Orthorhombic W4ZrTiMo2S16 from first principles

This crystal was modelled from W2TiMoTe8 (Pmm2; itself made from MoTe2 by substitution) by replacing Te by S, then replacing 50% of the Ti by Zr in an ordered pattern.

We optimised the atoms and lattice with plane-wave r2SCAN+rVV10 in VASP, keeping the symmetry. We then ran the hybrid HSE06 (VASP) on the result.

Computing times, on virtual CPUs of a shared Intel Xeon server
Method | k-points | One run
r2SCAN+rVV10 (VASP) | 5×5×3 | 5.5 min on 16 CPUs
OFR2 (VASP) | 5×5×3 | 3 min on 12 CPUs
HSE06 (VASP) | 6×6×4 | 3.5 h on 16 CPUs
One run is the wall time to compute the 24-atom cell from scratch, at fixed geometry with those k-points, plus any analysis of its bands, orbitals and charges, which differs between methods. HSE06 (VASP) takes its exact exchange from every second k-point along each axis.

The formation energy's elemental references include the S8 molecule. HSE06 tends to make a metal's bands too wide and its moments too large, so a GGA is often nearer to measurement. The density of states is a broadened average over interpolated bands, and can be 20% or more from the value at the Fermi level itself. The k-mesh alone can make changes of about 3% in the density of states, so its trend here is hardly resolved.

Orthorhombic, Amm2 (No. 38), with a = 12.316 Å, b = 6.452 Å, c = 11.283 Å
Zr 2b (1/2, 0, 0.3401)
Ti 2b (1/2, 0, 0.8441)
Mo 2a (0, 0, 0.1656), 2a (0, 0, 0.6656)
S 8f (0.3693, 0.259, 0.4200), 8f (0.1248, 0.250, 0.0823), 4c (0.3741, 0, 0.1603), 4c (0.3784, 0, 0.6658), 4c (0.1245, 0, 0.3331), 4c (0.1245, 0, 0.8330)
W 4d (0, 0.250, 0.4170), 4e (1/2, 0.248, 0.0785)

Property | r2SCAN+rVV10 | HSE06
Formation energy (eV/atom) | −1.074 | n/a
Volume per atom (Å³) | 18.68 | n/a
Density of states within 0.4 eV of E_F (states/eV per atom) | 0.25 | 0.15

It has no band gap in r2SCAN+rVV10, and the states at the Fermi level are mainly W d and S p. It has none in HSE06 either. The tight-binding model GFN1-xTB disagrees on the density of states within 0.4 eV of E_F, giving 0.39 states/eV per atom.